Relaxed structures: HfZr3S3Se5

Shear strain was applied to HfZr3S3Se5 between [010] and [100]. The strain is the decrease of the right angle between them, in hundredths of a radian. Indices refer to the conventional cell of the ordered crystal (Cm). Only the atoms relaxed in the strained cells.

HfZr3S3Se5 (Cm), relaxed in HSE06+D3 (VASP):
{"group": "Cm", "cell": {"a": 25.784, "b": 3.724, "c": 6.436, "beta": 104.24}, "sites": [["Hf", "2a", 0.0002, 0.5, 0.4959], ["S", "2a", 0.0558, 0.5, 0.2211], ["S", "2a", 0.1924, 0, 0.5305], ["S", "2a", 0.4447, 0, 0.7712], ["Se", "2a", 0.0636, 0, 0.7212], ["Se", "2a", 0.1851, 0.5, 0.0244], ["Se", "2a", 0.3118, 0, 0.9817], ["Se", "2a", 0.3127, 0.5, 0.4823], ["Se", "2a", 0.4368, 0.5, 0.2702], ["Zr", "2a", 0.0003, 0, 0.9961], ["Zr", "2a", 0.2477, 0.5, 0.7497], ["Zr", "2a", 0.2488, 0, 0.2556]]}

HfZr3S3Se5 (Cm), +1.5% shear strain between [010] and [100], relaxed in HSE06+D3 (VASP):
12
Lattice="3.7244 0.0287 -0.0002 0.0122 1.6243 6.2274 -1.9562 -12.9063 0.0867" pbc="T T T"
Zr 1.766 -12.864 0.11
Se 1.809 -4.807 0.147
S 1.871 -1.039 1.433
Zr -0.041 -6.099 1.604
Se 1.761 -10.785 1.812
S 1.831 -7.154 2.977
Hf -0.09 -12.069 3.226
Se -0.048 -3.988 3.256
Se 0.016 -0.444 4.555
Zr 1.825 -5.254 4.68
S -0.094 -10.187 4.927
Se -0.025 -6.534 6.13

HfZr3S3Se5 (Cm), +1.5% shear strain between [010] and [100], relaxed in rev-vdW-DF2 (VASP):
12
Lattice="3.722 0.0279 0 0.0122 1.6204 6.2151 -1.955 -12.5441 0.0001" pbc="T T T"
Zr 1.765 -12.502 0.021
Se 1.809 -4.602 0.104
S 1.869 -1.065 1.434
Zr -0.041 -5.928 1.564
Se 1.762 -10.402 1.714
S 1.829 -7.002 2.94
Hf -0.089 -11.71 3.131
Se -0.048 -3.781 3.197
Zr 1.823 -5.071 4.628
Se 0.015 -0.47 4.552
S -0.094 -9.803 4.822
Se -0.027 -6.379 6.078

HfZr3S3Se5 (Cm), +1.5% shear strain between [010] and [100], relaxed in r2SCAN+D3(BJ) (VASP):
12
Lattice="3.7354 0.028 0 0.0122 1.6277 6.2436 -1.962 -12.6034 0.0008" pbc="T T T"
Zr 1.772 -12.56 0.022
Se 1.817 -4.656 0.112
S 1.876 -1.04 1.437
Zr -0.041 -5.955 1.57
Se 1.768 -10.484 1.734
S 1.836 -7.01 2.948
Hf -0.09 -11.764 3.146
Se -0.048 -3.831 3.219
Zr 1.831 -5.095 4.649
Se 0.015 -0.438 4.561
S -0.094 -9.878 4.848
Se -0.027 -6.379 6.099

HfZr3S3Se5 (Cm), +3% shear strain between [010] and [100], relaxed in HSE06+D3 (VASP):
12
Lattice="3.7244 0.0574 -0.0004 0.0243 1.6243 6.2274 -2.0503 -12.9207 0.0868" pbc="T T T"
Zr 1.67 -12.849 0.111
Se 1.757 -4.793 0.147
S 1.879 -1.025 1.433
Zr -0.081 -6.099 1.603
Se 1.661 -10.771 1.812
S 1.8 -7.14 2.976
Hf -0.18 -12.069 3.226
Se -0.096 -3.988 3.256
Se 0.032 -0.443 4.555
Zr 1.787 -5.24 4.679
S -0.189 -10.187 4.928
Se -0.05 -6.533 6.129

HfZr3S3Se5 (Cm), +3% shear strain between [010] and [100], relaxed in rev-vdW-DF2 (VASP):
12
Lattice="3.722 0.0558 0 0.0243 1.6204 6.2151 -2.0489 -12.5581 0.0001" pbc="T T T"
Zr 1.67 -12.488 0.021
Se 1.758 -4.589 0.105
S 1.877 -1.051 1.434
Zr -0.081 -5.929 1.564
Se 1.663 -10.389 1.714
S 1.797 -6.989 2.941
Hf -0.178 -11.709 3.13
Se -0.095 -3.781 3.197
Zr 1.784 -5.057 4.628
Se 0.03 -0.469 4.551
S -0.187 -9.803 4.822
Se -0.054 -6.378 6.078

HfZr3S3Se5 (Cm), +3% shear strain between [010] and [100], relaxed in r2SCAN+D3(BJ) (VASP):
12
Lattice="3.7354 0.0561 0 0.0244 1.6277 6.2436 -2.0563 -12.6174 0.0008" pbc="T T T"
Zr 1.676 -12.546 0.022
Se 1.766 -4.642 0.112
S 1.883 -1.026 1.437
Zr -0.083 -5.955 1.571
Se 1.668 -10.47 1.735
S 1.805 -6.996 2.948
Hf -0.179 -11.764 3.146
Se -0.095 -3.831 3.219
Zr 1.793 -5.08 4.649
Se 0.029 -0.437 4.561
S -0.189 -9.878 4.848
Se -0.054 -6.378 6.098

HfZr3S3Se5 (Cm), +4.5% shear strain between [010] and [100], relaxed in HSE06+D3 (VASP):
12
Lattice="3.7244 0.0862 -0.0006 0.0365 1.6243 6.2274 -2.1443 -12.9351 0.0869" pbc="T T T"
Zr 1.575 -12.834 0.113
Se 1.703 -4.78 0.145
S 1.888 -1.009 1.435
Zr -0.123 -6.1 1.601
Se 1.56 -10.757 1.816
S 1.768 -7.126 2.974
Hf -0.268 -12.068 3.229
Se -0.145 -3.989 3.254
Se 0.048 -0.442 4.557
Zr 1.751 -5.226 4.676
S -0.283 -10.187 4.931
Se -0.076 -6.533 6.125

HfZr3S3Se5 (Cm), +4.5% shear strain between [010] and [100], relaxed in rev-vdW-DF2 (VASP):
12
Lattice="3.722 0.0837 0 0.0365 1.6204 6.2151 -2.1429 -12.572 0.0001" pbc="T T T"
Zr 1.571 -12.474 0.023
Se 1.709 -4.576 0.104
S 1.883 -1.036 1.435
Zr -0.118 -5.929 1.562
Se 1.56 -10.376 1.717
S 1.769 -6.974 2.938
Hf -0.27 -11.71 3.133
Se -0.139 -3.781 3.195
Zr 1.748 -5.043 4.625
Se 0.042 -0.469 4.553
S -0.284 -9.804 4.825
Se -0.077 -6.377 6.074

HfZr3S3Se5 (Cm), +4.5% shear strain between [010] and [100], relaxed in r2SCAN+D3(BJ) (VASP):
12
Lattice="3.7354 0.0841 0 0.0366 1.6277 6.2436 -2.1507 -12.6315 0.0008" pbc="T T T"
Zr 1.578 -12.531 0.024
Se 1.714 -4.63 0.111
S 1.89 -1.011 1.439
Zr -0.121 -5.955 1.568
Se 1.567 -10.457 1.739
S 1.774 -6.983 2.945
Hf -0.271 -11.764 3.149
Se -0.141 -3.832 3.216
Zr 1.756 -5.067 4.647
Se 0.043 -0.436 4.563
S -0.284 -9.878 4.851
Se -0.078 -6.378 6.094
